Relaxed structures: C2As2F12N2Te4

Hydrostatic pressure was applied to C2As2F12N2Te4. The atoms and the lattice relaxed at each pressure.

C2As2F12N2Te4 (P21/c), relaxed in BEEF-vdW (VASP):
{"group": "P2_1/c", "cell": {"a": 7.027, "b": 10.724, "c": 13.247, "beta": 115.22}, "sites": [["As", "4e", 0.3217, 0.5541, 0.2884], ["C", "4e", 0.0049, 0.0633, 0.0081], ["F", "4e", 0.0849, 0.6464, 0.2461], ["F", "4e", 0.1899, 0.0676, 0.8258], ["F", "4e", 0.2236, 0.0069, 0.6505], ["F", "4e", 0.4087, 0.6185, 0.4257], ["F", "4e", 0.4445, 0.6791, 0.2517], ["F", "4e", 0.449, 0.538, 0.6693], ["N", "4e", 0.0133, 0.1709, 0.0219], ["Te", "4e", 0.2656, 0.5929, 0.8959], ["Te", "4e", 0.3483, 0.153, 0.4444]]}

C2As2F12N2Te4 (P21/c), relaxed in HSE06+D3(BJ) (our DFT code):
{"group": "P2_1/c", "cell": {"a": 6.647, "b": 10.387, "c": 12.896, "beta": 114.22}, "sites": [["As", "4e", 0.3273, 0.5547, 0.2902], ["C", "4e", 0.0057, 0.0653, 0.0091], ["F", "4e", 0.0849, 0.647, 0.2461], ["F", "4e", 0.1889, 0.0669, 0.8268], ["F", "4e", 0.2351, 0.0074, 0.6541], ["F", "4e", 0.4084, 0.6201, 0.4258], ["F", "4e", 0.4384, 0.5378, 0.6659], ["F", "4e", 0.4565, 0.68, 0.2547], ["N", "4e", 0.0152, 0.1746, 0.0243], ["Te", "4e", 0.2609, 0.5936, 0.8957], ["Te", "4e", 0.3473, 0.1549, 0.4437]]}

C2As2F12N2Te4 (P21/c), at 2 GPa, relaxed in BEEF-vdW (VASP):
{"group": "P2_1/c", "cell": {"a": 6.571, "b": 10.397, "c": 12.856, "beta": 113.58}, "sites": [["As", "4e", 0.3347, 0.5529, 0.2913], ["C", "4e", 0.0072, 0.0648, 0.0104], ["F", "4e", 0.0921, 0.6542, 0.25], ["F", "4e", 0.1792, 0.0703, 0.8235], ["F", "4e", 0.2364, 0.0033, 0.6494], ["F", "4e", 0.4199, 0.6125, 0.4327], ["F", "4e", 0.4325, 0.5493, 0.6685], ["F", "4e", 0.4809, 0.6799, 0.261], ["N", "4e", 0.0198, 0.175, 0.0281], ["Te", "4e", 0.2582, 0.5959, 0.8945], ["Te", "4e", 0.3429, 0.1565, 0.4421]]}

C2As2F12N2Te4 (P21/c), at 2 GPa, relaxed in HSE06+D3(BJ) (our DFT code):
{"group": "P2_1/c", "cell": {"a": 6.267, "b": 10.12, "c": 12.568, "beta": 112.68}, "sites": [["As", "4e", 0.3388, 0.5516, 0.2937], ["C", "4e", 0.0093, 0.0663, 0.0121], ["F", "4e", 0.092, 0.652, 0.2506], ["F", "4e", 0.1791, 0.0707, 0.8263], ["F", "4e", 0.2462, 0.0068, 0.6541], ["F", "4e", 0.4191, 0.6129, 0.4328], ["F", "4e", 0.4243, 0.5502, 0.6647], ["F", "4e", 0.4888, 0.6782, 0.2633], ["N", "4e", 0.0253, 0.1773, 0.0326], ["Te", "4e", 0.2545, 0.5966, 0.8953], ["Te", "4e", 0.3425, 0.1577, 0.4412]]}

C2As2F12N2Te4 (P21/c), at 4 GPa, relaxed in BEEF-vdW (VASP):
{"group": "P2_1/c", "cell": {"a": 6.232, "b": 10.177, "c": 12.737, "beta": 112.05}, "sites": [["As", "4e", 0.3421, 0.5517, 0.2933], ["C", "4e", 0.0087, 0.0657, 0.0115], ["F", "4e", 0.0922, 0.6571, 0.2525], ["F", "4e", 0.1718, 0.073, 0.8231], ["F", "4e", 0.2466, 0.0028, 0.6511], ["F", "4e", 0.4193, 0.5556, 0.6681], ["F", "4e", 0.4237, 0.6094, 0.4349], ["F", "4e", 0.4971, 0.1807, 0.2338], ["N", "4e", 0.0243, 0.1778, 0.0313], ["Te", "4e", 0.2524, 0.5978, 0.8955], ["Te", "4e", 0.3404, 0.1592, 0.4407]]}

C2As2F12N2Te4 (P21/c), at 4 GPa, relaxed in HSE06+D3(BJ) (our DFT code):
{"group": "P2_1/c", "cell": {"a": 5.979, "b": 9.939, "c": 12.482, "beta": 111.23}, "sites": [["As", "4e", 0.345, 0.5492, 0.2955], ["C", "4e", 0.0122, 0.0668, 0.0141], ["F", "4e", 0.0934, 0.6543, 0.2524], ["F", "4e", 0.1695, 0.073, 0.8261], ["F", "4e", 0.2553, 0.0084, 0.6561], ["F", "4e", 0.4146, 0.5584, 0.664], ["F", "4e", 0.4223, 0.6094, 0.4346], ["F", "4e", 0.4898, 0.1763, 0.2323], ["N", "4e", 0.0338, 0.1787, 0.0381], ["Te", "4e", 0.2503, 0.5984, 0.8964], ["Te", "4e", 0.3399, 0.1596, 0.4399]]}

C2As2F12N2Te4 (P21/c), at 8 GPa, relaxed in rVV10 (our DFT code):
{"group": "P2_1/c", "cell": {"a": 5.571, "b": 9.744, "c": 12.565, "beta": 108.24}, "sites": [["As", "4e", 0.3533, 0.5459, 0.2973], ["C", "4e", 0.0174, 0.0666, 0.0163], ["F", "4e", 0.0867, 0.6596, 0.2544], ["F", "4e", 0.1466, 0.0799, 0.824], ["F", "4e", 0.271, 0.0116, 0.6571], ["F", "4e", 0.3938, 0.5718, 0.6643], ["F", "4e", 0.4224, 0.6034, 0.4377], ["F", "4e", 0.4562, 0.1783, 0.227], ["N", "4e", 0.0517, 0.1808, 0.0445], ["Te", "4e", 0.2367, 0.603, 0.9], ["Te", "4e", 0.3362, 0.1659, 0.4365]]}

C2As2F12N2Te4 (P21/c), at 8 GPa, relaxed in BEEF-vdW (VASP):
{"group": "P2_1/c", "cell": {"a": 5.686, "b": 9.838, "c": 12.801, "beta": 109.08}, "sites": [["As", "4e", 0.3522, 0.5475, 0.2956], ["C", "4e", 0.0125, 0.0668, 0.0136], ["F", "4e", 0.0917, 0.6608, 0.2543], ["F", "4e", 0.1512, 0.077, 0.8216], ["F", "4e", 0.266, 0.0079, 0.6569], ["F", "4e", 0.3994, 0.569, 0.667], ["F", "4e", 0.4253, 0.604, 0.4341], ["F", "4e", 0.4585, 0.1773, 0.2276], ["N", "4e", 0.0374, 0.1813, 0.0374], ["Te", "4e", 0.2427, 0.6005, 0.9001], ["Te", "4e", 0.3398, 0.1638, 0.438]]}
